RhSe2O8 (C2/m)

RhSe2O8 was built from RhS2O8 (C2/m) by replacing S by Se.

We optimised the atoms and lattice with plane-wave rev-vdW-DF2 in VASP, keeping the symmetry.

Computing times, on virtual CPUs of a shared AMD EPYC server
Method | k-points | One run
rev-vdW-DF2 (VASP) | 6×6×7 | not given
r2SCAN+D3(BJ) (VASP) | 6×6×7 | not given
r2SCAN-L (VASP) | 6×6×7 | not given
HSE06+D3(BJ) (VASP) | 3×3×4 | not given
PBEsol+DMFT (w2dynamics) | 8×6×6 | 24 min on 8 CPUs
One run is the wall time to compute the 11-atom cell from scratch, at fixed geometry with those k-points, plus any analysis of its bands, orbitals and charges, which differs between methods. DMFT's k-points and times are for primitive cells, which can have fewer atoms, and one run covers its bands and all the iterations of its loop.

rev-vdW-DF2 often misses the gap of magnetic compounds like this one. The spins were started parallel, and another order may lie lower.

data_RhSe2O8
_symmetry_space_group_name_H-M 'C2/m'
_symmetry_Int_Tables_number 12
_cell_length_a 9.596
_cell_length_b 6.867
_cell_length_c 4.847
_cell_angle_alpha 90
_cell_angle_beta 101.99
_cell_angle_gamma 90
loop_
_atom_site_label
_atom_site_fract_x
_atom_site_fract_y
_atom_site_fract_z
O1 0.1747 0 0.2989
O2 0.6262 0 0.2313
O3 0.3965 0.3171 0.2123
Se1 0.2029 0 0.6625
Rh1 0 0 0

Rh has 6 O at 1.97 to 2.01 Å; Se has 4 O at 1.61 to 1.76 Å.

Formation energy (eV/atom): rev-vdW-DF2 gives −0.550
Spin moment per atom (μB): rev-vdW-DF2 gives 0.09
Volume per atom (Å³): rev-vdW-DF2 gives 14.20

It has no band gap in rev-vdW-DF2. Dynamical mean-field theory (PBEsol+DMFT in w2dynamics; U = 4.5 eV and J = 0.67 eV on Rh d; a static U of 8 eV on O p and 3 eV on Se p) describes the paramagnet at 600 K. Such results depend on U and J, and a gap is typically 0.6 eV off. The paramagnet is an insulator, whose states are 58% Rh d just below the gap and 77% just above. It has a gap of about 0.6 eV and unscreened d moments of up to 0.8 μB.